Relaxed structures: MnFeSi2

One point defect at a time was put into MnFeSi2: Mn vacancy; Si-on-Fe antisite; H interstitial. The perfect cell has 32 atoms. Its lattice was held, and the atoms relaxed.

A neutral Mn vacancy in MnFeSi2 (P21), 32-atom cell, spin-polarized, relaxed in r2SCAN:
31
Lattice="4.4495 4.5003 4.4935 -4.4495 4.5003 -4.4935 -4.5208 4.5003 4.505" pbc="T T T"
Si -5.056 5.546 -2.783
Fe -2.873 5.492 -1.735
Mn -0.618 4.5 -0.511
Si -6.037 6.829 -0.487
Si -1.579 6.826 -0.461
Si -1.403 2.254 -0.358
Si -2.931 9.036 0.446
Si -2.925 4.58 0.452
Mn -3.894 6.766 0.503
Si -7.497 9.21 0.505
Fe -1.624 3.231 1.731
Fe -6.13 7.743 1.709
Si -0.735 5.388 1.798
Fe -1.621 7.775 1.76
Si -5.262 9.974 1.837
Si -5.166 5.438 1.886
Si 0.641 3.1 2.562
Si -3.816 7.638 2.72
Si 0.693 7.709 2.688
Fe -2.854 5.528 2.77
Fe 1.594 5.537 2.789
Fe -2.897 9.983 2.759
Mn -0.661 4.515 4.018
Mn 3.841 4.467 4.017
Mn -0.678 9.024 4.01
Si -1.614 6.829 4.103
Mn 0.601 6.73 4.964
Si -3.026 9.036 4.975
Mn -3.894 11.275 4.994
Fe -1.67 7.802 6.253
Si 0.678 7.721 7.161

A neutral Mn vacancy in MnFeSi2 (P21), 32-atom cell, spin-polarized, relaxed in PBEsol:
31
Lattice="4.4093 4.4329 4.4419 -4.4093 4.4329 -4.4419 -4.4564 4.4329 4.4299" pbc="T T T"
Si -5.024 5.44 -2.742
Fe -2.862 5.394 -1.712
Mn -0.593 4.458 -0.516
Si -1.422 2.259 -0.356
Si -5.986 6.73 -0.407
Si -1.563 6.726 -0.447
Si -2.884 4.509 0.428
Si -2.911 8.932 0.424
Si -7.403 9.064 0.446
Mn -3.845 6.644 0.486
Fe -1.607 3.177 1.744
Fe -6.06 7.673 1.692
Fe -1.598 7.663 1.73
Si -0.715 5.323 1.779
Si -5.138 5.357 1.827
Si -5.179 9.809 1.792
Si 0.662 3.068 2.537
Si -3.749 7.546 2.646
Fe 1.596 5.427 2.739
Fe -2.821 5.452 2.71
Si 0.706 7.541 2.654
Fe -2.82 9.858 2.715
Mn -0.62 4.42 3.933
Mn -0.637 8.868 3.916
Mn 3.779 4.404 3.978
Si -1.566 6.72 4.037
Mn 0.582 6.646 4.937
Si -2.945 8.922 4.859
Mn -3.868 11.085 4.922
Fe -1.623 7.672 6.134
Si 0.674 7.588 7.07

A neutral Si-on-Fe antisite in MnFeSi2 (P21), 32-atom cell, spin-polarized, relaxed in r2SCAN (doubtful):
32
Lattice="4.4495 4.5003 4.4935 -4.4495 4.5003 -4.4935 -4.5208 4.5003 4.505" pbc="T T T"
Si -5.382 5.453 -2.72
Si -3.033 5.396 -1.837
Mn -0.644 4.537 -0.485
Si -5.999 6.805 -0.465
Si -1.492 2.385 -0.426
Si -1.542 6.799 -0.447
Si -7.432 9.049 0.307
Mn -3.839 6.751 0.422
Si -2.94 9.048 0.496
Si -2.891 4.612 0.561
Fe -6.189 7.846 1.707
Fe -1.622 3.252 1.778
Si -0.728 5.417 1.793
Si -5.201 5.482 1.797
Fe -1.626 7.731 1.764
Si -5.13 9.968 1.903
Si 0.756 3.292 2.644
Si 0.619 7.531 2.674
Si -3.828 7.662 2.693
Fe -2.875 5.522 2.782
Fe 1.634 5.505 2.794
Fe -2.951 10.033 2.806
Mn -0.54 9.027 3.944
Mn 3.805 4.498 3.973
Mn -0.638 4.532 4.053
Si -1.62 6.863 4.097
Si -2.959 9.028 4.931
Mn 0.605 6.793 4.98
Mn -3.861 11.26 4.988
Mn -3.89 6.667 5.128
Fe -1.58 7.776 6.263
Si 0.681 7.71 7.183

A neutral Si-on-Fe antisite in MnFeSi2 (P21), 32-atom cell, spin-polarized, relaxed in PBEsol:
32
Lattice="4.4093 4.4329 4.4419 -4.4093 4.4329 -4.4419 -4.4564 4.4329 4.4299" pbc="T T T"
Si -5.282 5.352 -2.694
Si -2.989 5.323 -1.802
Mn -0.618 4.473 -0.463
Si -1.505 2.332 -0.415
Si -5.935 6.734 -0.404
Si -1.528 6.728 -0.423
Si -7.315 8.897 0.268
Si -2.899 8.96 0.406
Si -2.888 4.528 0.516
Mn -3.781 6.689 0.458
Fe -1.593 3.206 1.743
Fe -1.623 7.638 1.71
Fe -6.114 7.713 1.722
Si -0.728 5.346 1.805
Si -5.13 5.375 1.755
Si -5.057 9.791 1.822
Si 0.715 3.241 2.633
Si 0.625 7.407 2.641
Si -3.771 7.56 2.648
Fe 1.638 5.422 2.716
Fe -2.847 5.464 2.705
Fe -2.86 9.869 2.755
Mn 3.802 4.432 3.937
Mn -0.544 8.875 3.866
Mn -0.623 4.467 3.956
Si -1.566 6.762 4.051
Si -2.9 8.914 4.843
Mn 0.598 6.657 4.929
Mn -3.852 11.075 4.916
Mn -3.834 6.572 5.017
Fe -1.579 7.658 6.192
Si 0.681 7.561 7.068

A neutral H interstitial in MnFeSi2 (P21), 32-atom cell, spin-polarized, relaxed in r2SCAN:
33
Lattice="4.4495 4.5003 4.4935 -4.4495 4.5003 -4.4935 -4.5208 4.5003 4.505" pbc="T T T"
Si -5.176 5.445 -2.675
Fe -2.848 5.503 -1.74
Si -1.552 2.32 -0.454
Mn -0.613 4.5 -0.487
Si -6.035 6.818 -0.451
Si -1.551 6.82 -0.45
Si -7.43 8.999 0.413
Si -2.928 9.07 0.446
Si -2.935 4.568 0.46
Mn -3.873 6.755 0.497
Fe -1.627 3.256 1.74
Fe -6.1 7.751 1.744
Fe -1.618 7.761 1.726
Si -5.212 5.442 1.828
Si -0.727 5.437 1.82
Si -5.135 9.888 1.845
Si 0.681 3.205 2.686
Si -3.783 7.683 2.684
Si 0.706 7.705 2.66
Fe -2.891 5.503 2.762
Fe 1.59 5.513 2.753
Fe -2.883 9.995 2.759
Mn -0.657 4.52 4.01
Mn 3.834 4.508 3.99
Si -1.549 6.844 3.98
Mn -0.639 9.014 4.002
Mn -3.909 6.747 4.988
Mn 0.576 6.751 4.982
Si -2.964 9.069 4.95
Mn -3.912 11.238 4.994
H -2.469 6.317 5.85
Fe -1.661 7.761 6.238
Si 0.651 7.675 7.167

A neutral H interstitial in MnFeSi2 (P21), 32-atom cell, spin-polarized, relaxed in PBEsol:
33
Lattice="4.4093 4.4329 4.4419 -4.4093 4.4329 -4.4419 -4.4564 4.4329 4.4299" pbc="T T T"
Si -5.133 5.341 -2.643
Fe -2.81 5.435 -1.716
Mn -0.589 4.424 -0.487
Si -1.54 2.299 -0.421
Si -5.962 6.729 -0.43
Si -1.533 6.731 -0.41
Si -2.893 4.517 0.415
Si -7.341 8.89 0.353
Si -2.888 8.947 0.402
Mn -3.834 6.649 0.488
Fe -1.61 3.21 1.71
Fe -6.043 7.647 1.703
Fe -1.606 7.645 1.704
Si -0.717 5.338 1.799
Si -5.151 5.352 1.795
Si -5.078 9.728 1.818
Si 0.676 3.146 2.642
Si -3.729 7.552 2.631
Si 0.706 7.567 2.623
Fe -2.845 5.43 2.709
Fe 1.585 5.431 2.717
Fe -2.837 9.86 2.715
Mn -0.626 4.441 3.949
Mn 3.809 4.424 3.935
Si -1.522 6.754 3.949
Mn -0.609 8.87 3.937
Si -2.911 8.952 4.844
Mn -3.86 6.638 4.922
Mn 0.574 6.644 4.926
Mn -3.858 11.071 4.919
H -2.432 6.217 5.734
Fe -1.63 7.649 6.144
Si 0.67 7.554 7.056
